Relaxed structures: Nb3Cr3C

In Nb3Cr3C, one Cr atom in 12 (6-fold site) was replaced by Ti, V or W. All runs used one cell of 28 atoms, in which the atoms and the lattice relaxed.

Ti substituting for Cr (6-fold site) in Nb3Cr3C (Fd-3m), 1 in 12, relaxed in r2SCAN:
{"group": "R-3m", "cell": {"a": 8.165, "c": 19.972}, "sites": [["C", "3a", 0, 0, 0], ["C", "9d", 0, 0.5, 0.5], ["Cr", "6c", 0, 0, 0.2953], ["Cr", "9e", 0, 0.5, 0], ["Cr", "18h", 0.107, 0.214, 0.6026], ["Nb", "18h", 0.0773, 0.5387, 0.8556], ["Nb", "18h", 0.0776, 0.5388, 0.6057], ["Ti", "3b", 0, 0, 0.5]]}

Ti substituting for Cr (6-fold site) in Nb3Cr3C (Fd-3m), 1 in 12, relaxed in PBEsol:
{"group": "R-3m", "cell": {"a": 8.112, "c": 19.821}, "sites": [["C", "3a", 0, 0, 0], ["C", "9d", 0, 0.5, 0.5], ["Cr", "6c", 0, 0, 0.2956], ["Cr", "9e", 0, 0.5, 0], ["Cr", "18h", 0.1069, 0.2138, 0.6022], ["Nb", "18h", 0.0773, 0.5386, 0.6058], ["Nb", "18h", 0.0775, 0.5387, 0.8557], ["Ti", "3b", 0, 0, 0.5]]}

Ti substituting for Cr (6-fold site) in Nb3Cr3C (Fd-3m), 1 in 12, relaxed in HSE06:
{"group": "R-3m", "cell": {"a": 8.122, "c": 19.862}, "sites": [["C", "3a", 0, 0, 0], ["C", "9d", 0, 0.5, 0.5], ["Cr", "6c", 0, 0, 0.2949], ["Cr", "9e", 0, 0.5, 0], ["Cr", "18h", 0.1072, 0.2145, 0.6034], ["Nb", "18h", 0.0779, 0.539, 0.8553], ["Nb", "18h", 0.0789, 0.5394, 0.6055], ["Ti", "3b", 0, 0, 0.5]]}

V substituting for Cr (6-fold site) in Nb3Cr3C (Fd-3m), 1 in 12, relaxed in r2SCAN:
{"group": "R-3m", "cell": {"a": 8.143, "c": 19.941}, "sites": [["C", "3a", 0, 0, 0], ["C", "9d", 0, 0.5, 0.5], ["Cr", "6c", 0, 0, 0.2961], ["Cr", "9e", 0, 0.5, 0], ["Cr", "18h", 0.1056, 0.2111, 0.6002], ["Nb", "18h", 0.0765, 0.5383, 0.8558], ["Nb", "18h", 0.0769, 0.5384, 0.6058], ["V", "3b", 0, 0, 0.5]]}

V substituting for Cr (6-fold site) in Nb3Cr3C (Fd-3m), 1 in 12, relaxed in PBEsol:
{"group": "R-3m", "cell": {"a": 8.089, "c": 19.8}, "sites": [["C", "3a", 0, 0, 0], ["C", "9d", 0, 0.5, 0.5], ["Cr", "6c", 0, 0, 0.2962], ["Cr", "9e", 0, 0.5, 0], ["Cr", "18h", 0.1056, 0.2111, 0.6], ["Nb", "18h", 0.0766, 0.5383, 0.8559], ["Nb", "18h", 0.0766, 0.5383, 0.6059], ["V", "3b", 0, 0, 0.5]]}

V substituting for Cr (6-fold site) in Nb3Cr3C (Fd-3m), 1 in 12, relaxed in HSE06:
{"group": "R-3m", "cell": {"a": 8.096, "c": 19.823}, "sites": [["C", "3a", 0, 0, 0], ["C", "9d", 0, 0.5, 0.5], ["Cr", "6c", 0, 0, 0.296], ["Cr", "9e", 0, 0.5, 0], ["Cr", "18h", 0.1056, 0.2112, 0.6005], ["Nb", "18h", 0.0773, 0.5387, 0.8553], ["Nb", "18h", 0.078, 0.539, 0.6056], ["V", "3b", 0, 0, 0.5]]}

W substituting for Cr (6-fold site) in Nb3Cr3C (Fd-3m), 1 in 12, relaxed in r2SCAN:
{"group": "R-3m", "cell": {"a": 8.162, "c": 20.015}, "sites": [["C", "3b", 0, 0, 0.5], ["C", "9e", 0, 0.5, 0], ["Cr", "6c", 0, 0, 0.2041], ["Cr", "9d", 0, 0.5, 0.5], ["Cr", "18h", 0.1066, 0.2132, 0.1017], ["Nb", "18h", 0.0777, 0.5388, 0.1057], ["Nb", "18h", 0.0789, 0.5395, 0.356], ["W", "3a", 0, 0, 0]]}

W substituting for Cr (6-fold site) in Nb3Cr3C (Fd-3m), 1 in 12, relaxed in PBEsol:
{"group": "R-3m", "cell": {"a": 8.108, "c": 19.891}, "sites": [["C", "3b", 0, 0, 0.5], ["C", "9e", 0, 0.5, 0], ["Cr", "6c", 0, 0, 0.2041], ["Cr", "9d", 0, 0.5, 0.5], ["Cr", "18h", 0.1066, 0.2132, 0.1017], ["Nb", "18h", 0.0774, 0.5387, 0.1057], ["Nb", "18h", 0.079, 0.5395, 0.3561], ["W", "3a", 0, 0, 0]]}

W substituting for Cr (6-fold site) in Nb3Cr3C (Fd-3m), 1 in 12, relaxed in HSE06:
{"group": "R-3m", "cell": {"a": 8.118, "c": 19.887}, "sites": [["C", "3b", 0, 0, 0.5], ["C", "9e", 0, 0.5, 0], ["Cr", "6c", 0, 0, 0.2043], ["Cr", "9d", 0, 0.5, 0.5], ["Cr", "18h", 0.1068, 0.2136, 0.1024], ["Nb", "18h", 0.0785, 0.5393, 0.1056], ["Nb", "18h", 0.0792, 0.5396, 0.3558], ["W", "3a", 0, 0, 0]]}
